Relaxed structures: MgZnSe2

Biaxial strain was applied to MgZnSe2 in the (0001) plane. Positive strain is tensile. Indices refer to the conventional cell of the ordered crystal (P63mc). The atoms and the rest of the lattice relaxed, so that the only stress is the imposed one.

MgZnSe2 (P63mc), +1.2% biaxial strain in the (0001) plane, relaxed in LDA (VASP):
{"group": "P6_3mc", "cell": {"a": 4.091, "c": 13.164}, "sites": [["Mg", "2a", 0, 0, 0.499], ["Se", "2a", 0, 0, 0.1932], ["Se", "2b", "1/3", "2/3", 0.4333], ["Zn", "2b", "1/3", "2/3", 0.2495]]}

MgZnSe2 (P63mc), +2.4% biaxial strain in the (0001) plane, relaxed in LDA (VASP):
{"group": "P6_3mc", "cell": {"a": 4.139, "c": 13.042}, "sites": [["Mg", "2a", 0, 0, 0.4976], ["Se", "2a", 0, 0, 0.1939], ["Se", "2b", "1/3", "2/3", 0.4346], ["Zn", "2b", "1/3", "2/3", 0.2488]]}

MgZnSe2 (P63mc), +3.6% biaxial strain in the (0001) plane, relaxed in LDA (VASP):
{"group": "P6_3mc", "cell": {"a": 4.188, "c": 12.912}, "sites": [["Mg", "2a", 0, 0, 0.4962], ["Se", "2a", 0, 0, 0.1946], ["Se", "2b", "1/3", "2/3", 0.436], ["Zn", "2b", "1/3", "2/3", 0.2482]]}

MgZnSe2 (P63mc), +3.6% biaxial strain in the (0001) plane, other dimensions held, relaxed in LDA (VASP):
{"group": "P6_3mc", "cell": {"a": 4.188, "c": 13.289}, "sites": [["Mg", "2a", 0, 0, 0.4979], ["Se", "2a", 0, 0, 0.1936], ["Se", "2b", "1/3", "2/3", 0.4339], ["Zn", "2b", "1/3", "2/3", 0.2496]]}
